Relaxed structures: BN

In a sheet of BN, every N atom was replaced by P, As or Sb. Each began in the structure of BN, and the atoms and the in-plane lattice relaxed within its symmetry.

A sheet of BP, relaxed in RPBE (GPAW):
2
Lattice="3.233 0 0 -1.6165 2.7999 0 0 0 13" pbc="T T F"
B 0 0 6.5
P 1.617 0.933 6.5

A sheet of BP, relaxed in r2SCAN+D3(BJ) (VASP):
2
Lattice="3.1972 0 0 -1.5986 2.7688 0 0 0 13" pbc="T T F"
B 0 0 6.5
P 1.599 0.923 6.5

A sheet of BP, relaxed in revPBE+D3(BJ) (CP2K):
2
Lattice="3.1931 0 0 -1.5965 2.7653 0 0 0 13" pbc="T T F"
B 0 0 6.5
P 1.597 0.922 6.5

A sheet of BAs, relaxed in RPBE (GPAW):
2
Lattice="3.4108 0 0 -1.7054 2.9538 0 0 0 13" pbc="T T F"
B 0 0 6.5
As 1.705 0.985 6.5

A sheet of BAs, relaxed in r2SCAN+D3(BJ) (VASP):
2
Lattice="3.3653 0 0 -1.6826 2.9144 0 0 0 13" pbc="T T F"
B 0 0 6.5
As 1.683 0.971 6.5

A sheet of BAs, relaxed in revPBE+D3(BJ) (CP2K):
2
Lattice="3.3736 0 0 -1.6868 2.9216 0 0 0 13" pbc="T T F"
B 0 0 6.5
As 1.687 0.974 6.5

A sheet of BSb, relaxed in RPBE (GPAW):
2
Lattice="3.7473 0 0 -1.8736 3.2452 0 0 0 13" pbc="T T F"
B 0 0 6.5
Sb 1.874 1.082 6.5

A sheet of BSb, relaxed in r2SCAN+D3(BJ) (VASP):
2
Lattice="3.7164 0 0 -1.8582 3.2185 0 0 0 13" pbc="T T F"
B 0 0 6.5
Sb 1.858 1.073 6.5

A sheet of BSb, relaxed in revPBE+D3(BJ) (CP2K):
2
Lattice="3.7203 0 0 -1.8602 3.2219 0 0 0 13" pbc="T T F"
B 0 0 6.5
Sb 1.86 1.074 6.5
